Relaxed structures: Ga2AlPAs2

One point defect at a time was put into Ga2AlPAs2: Al-on-Ga antisite; P-on-Ga antisite. The perfect cell has 30 atoms. Its lattice was held, and the atoms relaxed.

A neutral Al-on-Ga antisite in Ga2AlPAs2 (I-4m2), 30-atom cell, relaxed in PBEsol (VASP):
30
Lattice="-3.9563 -7.9126 0 7.9126 -3.9563 0 -1.9781 5.9344 8.3823" pbc="T T T"
Al 1.979 -9.89 0
Al -1.979 -5.935 0
Al 1.981 -5.936 -0.001
Al 5.934 -5.934 -0.001
Al 1.975 -1.977 -0.001
As -1.979 -7.912 1.434
As 1.979 -7.913 1.434
As -1.977 -3.956 1.434
As 1.978 -3.956 1.433
As 5.933 -3.956 1.434
Al 0 -7.913 2.869
Ga 3.958 -7.914 2.866
Ga 0.001 -3.952 2.865
Ga 3.956 -3.961 2.865
Ga -0.002 0.001 2.866
P 0 -5.927 4.192
P 3.956 -5.937 4.191
P 0 -1.976 4.191
P 3.956 -1.986 4.192
P 0 1.978 4.191
Ga 1.979 -5.932 5.517
Ga -1.978 -1.978 5.515
Ga 1.978 -1.98 5.517
Ga -1.978 1.975 5.517
Ga 1.978 1.982 5.517
As -1.98 -3.955 6.95
As 1.978 -3.956 6.949
As -1.977 -0.002 6.95
As 1.979 0.001 6.946
As -1.979 3.955 6.946

A neutral P-on-Ga antisite in Ga2AlPAs2 (I-4m2), 30-atom cell, relaxed in PBEsol (VASP):
30
Lattice="-3.9563 -7.9126 0 7.9126 -3.9563 0 -1.9781 5.9344 8.3823" pbc="T T T"
Al 1.955 -9.912 0.016
Al -1.955 -5.913 0.016
As -1.942 -7.916 1.432
As 1.942 -7.909 1.432
As 1.978 -3.956 1.423
As 5.96 -3.976 1.442
As -2.004 -3.937 1.442
P 0 -7.913 2.927
Ga 3.931 -7.933 2.888
Ga 3.962 -4.051 2.855
Ga -0.006 -3.861 2.855
Ga 0.026 0.021 2.888
P 3.945 -5.981 4.204
P 0.006 -5.792 4.174
P 3.951 -2.121 4.174
P 0.011 -1.932 4.204
P 0 1.978 4.198
Ga 1.963 -5.911 5.519
Ga -1.978 -1.978 5.506
Ga 1.994 -2.002 5.519
Ga -1.994 1.964 5.495
Ga 1.994 1.992 5.495
As -1.972 -3.954 6.938
As -1.984 -0.002 6.938
As 1.983 0.002 6.929
As -1.983 3.954 6.929
As 1.978 -3.956 6.992
Al -0.013 0.011 8.364
Al 3.956 0 8.368
Al 0.013 3.946 8.364
